Relaxed structures: IrCuAl4

One point defect at a time was put into IrCuAl4: Cu vacancy; Ir vacancy. The perfect cell has 24 atoms. Its lattice was held, and the atoms relaxed.

A neutral Cu vacancy in IrCuAl4 (I422), 24-atom cell, relaxed in PBEsol (VASP):
{"group": "I422", "cell": {"a": 8.525, "c": 9.917}, "sites": [["Al", "16k", 0.0848, 0.2465, 0.8752], ["Al", "16k", 0.0896, 0.2498, 0.3759], ["Cu", "2b", 0, 0, 0.5], ["Cu", "4d", 0, 0.5, 0.25], ["Ir", "4c", 0, 0.5, 0], ["Ir", "4e", 0, 0, 0.2455]]}

A neutral Ir vacancy in IrCuAl4 (I422), 24-atom cell, relaxed in PBEsol (VASP):
{"group": "I422", "cell": {"a": 8.525, "c": 9.917}, "sites": [["Al", "16k", 0.0832, 0.2477, 0.1242], ["Al", "16k", 0.0875, 0.2463, 0.6286], ["Cu", "4c", 0, 0.5, 0], ["Cu", "4e", 0, 0, 0.2349], ["Ir", "2b", 0, 0, 0.5], ["Ir", "4d", 0, 0.5, 0.25]]}
